Relaxed structures: TiTaRu2

A uniaxial stress strained TiTaRu2 along [001]. Positive strain is tensile. The atoms and the rest of the lattice relaxed, so that the only stress is the imposed one.

TiTaRu2 (P4/mmm), relaxed in SCAN (VASP):
{"group": "P4/mmm", "cell": {"a": 3.077, "c": 6.235}, "sites": [["Ru", "2g", 0, 0, 0.2576], ["Ta", "1c", 0.5, 0.5, 0], ["Ti", "1d", 0.5, 0.5, 0.5]]}

TiTaRu2 (P4/mmm), relaxed in PBE (CP2K):
{"group": "P4/mmm", "cell": {"a": 3.119, "c": 6.267}, "sites": [["Ru", "2g", 0, 0, 0.2562], ["Ta", "1c", 0.5, 0.5, 0], ["Ti", "1d", 0.5, 0.5, 0.5]]}

TiTaRu2 (P4/mmm), -1% uniaxial strain along [001], relaxed in PBEsol (VASP):
{"group": "P4/mmm", "cell": {"a": 3.087, "c": 6.192}, "sites": [["Ru", "2g", 0, 0, 0.2584], ["Ta", "1c", 0.5, 0.5, 0], ["Ti", "1d", 0.5, 0.5, 0.5]]}

TiTaRu2 (P4/mmm), -1% uniaxial strain along [001], relaxed in PBE (CP2K):
{"group": "P4/mmm", "cell": {"a": 3.132, "c": 6.204}, "sites": [["Ru", "2g", 0, 0, 0.2553], ["Ta", "1c", 0.5, 0.5, 0], ["Ti", "1d", 0.5, 0.5, 0.5]]}

TiTaRu2 (P4/mmm), -0.5% uniaxial strain along [001], relaxed in PBEsol (VASP):
{"group": "P4/mmm", "cell": {"a": 3.08, "c": 6.223}, "sites": [["Ru", "2g", 0, 0, 0.259], ["Ta", "1c", 0.5, 0.5, 0], ["Ti", "1d", 0.5, 0.5, 0.5]]}

TiTaRu2 (P4/mmm), -0.5% uniaxial strain along [001], relaxed in PBE (CP2K):
{"group": "P4/mmm", "cell": {"a": 3.126, "c": 6.236}, "sites": [["Ru", "2g", 0, 0, 0.2557], ["Ta", "1c", 0.5, 0.5, 0], ["Ti", "1d", 0.5, 0.5, 0.5]]}

TiTaRu2 (P4/mmm), +0.5% uniaxial strain along [001], relaxed in PBEsol (VASP):
{"group": "P4/mmm", "cell": {"a": 3.067, "c": 6.286}, "sites": [["Ru", "2g", 0, 0, 0.2599], ["Ta", "1c", 0.5, 0.5, 0], ["Ti", "1d", 0.5, 0.5, 0.5]]}

TiTaRu2 (P4/mmm), +0.5% uniaxial strain along [001], relaxed in PBE (CP2K):
{"group": "P4/mmm", "cell": {"a": 3.112, "c": 6.298}, "sites": [["Ru", "2g", 0, 0, 0.2567], ["Ta", "1c", 0.5, 0.5, 0], ["Ti", "1d", 0.5, 0.5, 0.5]]}

TiTaRu2 (P4/mmm), +1% uniaxial strain along [001], relaxed in PBEsol (VASP):
{"group": "P4/mmm", "cell": {"a": 3.061, "c": 6.317}, "sites": [["Ru", "2g", 0, 0, 0.2602], ["Ta", "1c", 0.5, 0.5, 0], ["Ti", "1d", 0.5, 0.5, 0.5]]}

TiTaRu2 (P4/mmm), +1% uniaxial strain along [001], relaxed in SCAN (VASP):
{"group": "P4/mmm", "cell": {"a": 3.067, "c": 6.299}, "sites": [["Ru", "2g", 0, 0, 0.2581], ["Ta", "1c", 0.5, 0.5, 0], ["Ti", "1d", 0.5, 0.5, 0.5]]}

TiTaRu2 (P4/mmm), +1% uniaxial strain along [001], relaxed in PBE (CP2K):
{"group": "P4/mmm", "cell": {"a": 3.105, "c": 6.33}, "sites": [["Ru", "2g", 0, 0, 0.2572], ["Ta", "1c", 0.5, 0.5, 0], ["Ti", "1d", 0.5, 0.5, 0.5]]}

TiTaRu2 (P4/mmm), +1% uniaxial strain along [001], other dimensions held, relaxed in PBEsol (VASP):
{"group": "P4/mmm", "cell": {"a": 3.073, "c": 6.317}, "sites": [["Ru", "2g", 0, 0, 0.2598], ["Ta", "1c", 0.5, 0.5, 0], ["Ti", "1d", 0.5, 0.5, 0.5]]}

TiTaRu2 (P4/mmm), +1% uniaxial strain along [001], other dimensions held, relaxed in PBE (CP2K):
{"group": "P4/mmm", "cell": {"a": 3.119, "c": 6.33}, "sites": [["Ru", "2g", 0, 0, 0.2564], ["Ta", "1c", 0.5, 0.5, 0], ["Ti", "1d", 0.5, 0.5, 0.5]]}
